Relaxed structures: Sc2C

The crystal structure of Sc2C was changed from R-3m to Pnnm or P63/mmc. The composition was held, and the atoms and the lattice relaxed within each structure's symmetry.

Sc2C (R-3m), relaxed in MS-B86bl (VASP):
{"group": "R-3m", "cell": {"a": 3.365, "c": 16.583}, "sites": [["C", "3a", 0, 0, 0], ["Sc", "6c", 0, 0, 0.2583]]}

Sc2C (Pnnm), relaxed in LDA (VASP):
{"group": "Pnnm", "cell": {"a": 5.365, "b": 5.422, "c": 3.297}, "sites": [["C", "2a", 0, 0, 0], ["Sc", "4g", 0.2319, 0.8291, 0.5]]}

Sc2C (P63/mmc), unstable to distortion according to a learned potential, relaxed in PBEsol (our DFT code):
{"group": "P6_3/mmc", "cell": {"a": 3.276, "c": 11.375}, "sites": [["C", "2a", 0, 0, 0], ["Sc", "4f", "1/3", "2/3", 0.1074]]}

Sc2C (P63/mmc), unstable to distortion according to a learned potential, relaxed in LDA (VASP):
{"group": "P6_3/mmc", "cell": {"a": 3.246, "c": 11.26}, "sites": [["C", "2a", 0, 0, 0], ["Sc", "4f", "1/3", "2/3", 0.108]]}

Sc2C (P63/mmc), unstable to distortion according to a learned potential, relaxed in r2SCAN (our DFT code):
{"group": "P6_3/mmc", "cell": {"a": 3.308, "c": 11.394}, "sites": [["C", "2a", 0, 0, 0], ["Sc", "4f", "1/3", "2/3", 0.1082]]}

Sc2C (P63/mmc), unstable to distortion according to a learned potential, relaxed in MS-B86bl (VASP):
{"group": "P6_3/mmc", "cell": {"a": 3.341, "c": 11.485}, "sites": [["C", "2a", 0, 0, 0], ["Sc", "4f", "1/3", "2/3", 0.1082]]}
